Computed properties of Pd8GaGe2 (Immm)

The starting structure is a calculated one from the Alexandria database (agm005842316).

Method
Structure relaxed by r2SCAN in our DFT code. Relaxed separately: PBEsol (our DFT code), the machine-learned potential PET-OMAD-S and the hybrid HSE06 (our DFT code).

Computing times, on virtual CPUs of a shared AMD EPYC server
Method | k-points | One run
r2SCAN (our DFT code) | 8×8×8 | 2.2 min on 2 CPUs
r2SCAN (VASP) | 8×8×8 | not given
PBEsol (our DFT code) | 8×8×8 | 1.8 min on 1 CPU
TM (VASP) | 8×8×8 | not given
r2SCAN+rVV10 (our DFT code) | 8×8×8 | 99 s on 1 CPU
HSE06 (our DFT code) | 8×8×8 | 60 s on 16 CPUs
PET-OMAD-S | n/a | under 1 s on 1 CPU
One run is the wall time to compute the 11-atom cell from scratch, at fixed geometry with those k-points, plus any analysis of its bands, orbitals and charges, which differs between methods.

HSE06 tends to make a metal's bands too wide and its moments too large, so a GGA is often nearer to measurement. The density of states is a broadened average over interpolated bands, and can be 20% or more from the value at the Fermi level itself.

Properties
Property | r2SCAN | PBEsol | PET-OMAD-S | HSE06
Formation energy (eV/atom) | −0.474 | −0.499 | −0.507 | −0.645
Bulk modulus (GPa) | n/a | 180 | 167 | n/a
Density of states within 0.4 eV of E_F (states/eV per atom) | 0.33 | 0.36 | n/a | 0.25
Shear modulus (GPa) | n/a | 57 | 50 | n/a

Stability
At 0 K, PBEsol finds no imaginary vibration at the zone centre.

Structure
Orthorhombic, Immm (No. 71), with a = 4.013 Å, b = 7.068 Å, c = 11.664 Å
Ga 2b (1/2, 0, 0)
Ge 4j (0, 1/2, 0.1857)
Pd 4g (0, 0.310, 0), 4i (0, 0, 0.1373), 8l (0, 0.223, 0.3361)